Monoclinic Ge3Cl8 from first principles

The starting structure is that of Sn3F8 (P2_1/c), with F replaced by Cl and Sn replaced by Ge.

Method
Quantum ESPRESSO relaxed the cell in rev-vdW-DF2, with GBRV 1.5 ultrasoft PBE pseudopotentials, cutoffs of 40 Ry for the orbitals and 320 Ry for the density, and Gaussian smearing of 0.02 eV. That geometry also served for the hybrid HSE06@PBE (GPAW) and rSCAN (GPAW).

Computing times, on virtual CPUs of a shared server
Method | k-points | One run
rev-vdW-DF2 (Quantum ESPRESSO) | 4×4×2 | not given
rSCAN (GPAW) | 4×4×2 | 21 min on 8 CPUs
HSE06@PBE (GPAW) | 2×2×1 | 1.7 min on 4 CPUs
One run is the wall time to compute the 22-atom cell from scratch, at fixed geometry with those k-points, plus any analysis of its bands, orbitals and charges, which differs between methods.

In rev-vdW-DF2, the valence edge lies off the points of symmetry and was only roughly located, which at times puts the hole mass 10% or more off.

Properties
Property | rev-vdW-DF2 | HSE06@PBE | rSCAN
Band gap (eV) | 1.51 | 2.46 | 1.82
Formation energy (eV/atom) | −0.872 | n/a | n/a
Volume per atom (Å³) | 24.30 | n/a | n/a
Harmonic-mean hole mass (m_e) | 1.49 | n/a | 1.41

In rev-vdW-DF2 the valence edge is mainly Cl p; the conduction edge is mainly Cl p and Ge s.

Structure
The crystal is monoclinic, P21/c (No. 14), with a = 6.898 Å, b = 6.279 Å, c = 13.234 Å, β = 111.2°. Its sites are Cl 4e (0.366, 0.437, 0.2640), 4e (0.293, 0.191, 0.0120), 4e (0.106, 0.945, 0.1975), 4e (0.832, 0.304, 0.0144); Ge 4e (0.429, 0.068, 0.3380), 2a (0, 0, 0).